Monoclinic CuAsO2 from first principles

The starting structure is a calculated one from the Alexandria database (agm002169475).

Structure relaxed by r2SCAN in the program VASP. Also run on that structure: the hybrid HSE06 (VASP). Relaxed separately: PBEsol (VASP) and the machine-learned potential MACE-MPA-0.

Computing times, on virtual CPUs of a shared Intel Xeon server
Method | k-points | One run
r2SCAN (VASP) | 7×7×5 | 4.4 min on 4 CPUs
PBEsol (VASP) | 7×7×5 | 2 min on 1 CPU
rSCAN (VASP) | 7×7×5 | 9.4 min on 2 CPUs
B1WC (VASP) | 4×4×3 | 4.4 min on 8 CPUs
HSE06 (VASP) | 4×4×3 | 4.1 min on 8 CPUs
MACE-MPA-0 | n/a | under 1 s on 1 CPU
One run is the wall time to compute the 8-atom cell from scratch, at fixed geometry with those k-points, plus any analysis of its bands, orbitals and charges, which differs between methods.

Property | r2SCAN | HSE06 | PBEsol | MACE-MPA-0
Band gap (eV) | 2.18 | 3.27 | 1.62 | n/a
Formation energy (eV/atom) | −0.954 | n/a | −0.881 | −0.932
Volume per atom (Å³) | 14.69 | n/a | 14.73 | 16.04
Mean static permittivity | n/a | n/a | 8.9 | n/a
Bulk modulus (GPa) | 46 | n/a | 42 | 59
Harmonic-mean electron mass (m_e) | 1.815 | n/a | 0.437 | n/a
Harmonic-mean hole mass (m_e) | 1.05 | n/a | 0.87 | n/a

In r2SCAN the valence edge is mainly Cu d and O p. In GPAW, PBEsol gives a harmonic-mean electron mass of 0.487 m_e (while in VASP it gives 0.437 m_e) and a harmonic-mean hole mass of 0.96 m_e (while in VASP it gives 0.87 m_e).

At 0 K, PBEsol finds no imaginary vibration at the zone centre.

{"space_group": "C2 (No. 5)", "abc_angstrom": [8.58, 4.775, 6.15], "angles": [90, 111.11, 90], "sites": [["O", "4c", 0.2414, 0.3793, 0.3436], ["O", "4c", 0.2602, 0.8389, 0.1082], ["Cu", "4c", 0.1329, 0.9946, 0.3238], ["As", "4c", 0.3542, 0.4895, 0.1794]]}

Cu has 1 As at 2.23 and 3 O at 2.02 to 2.13 Å.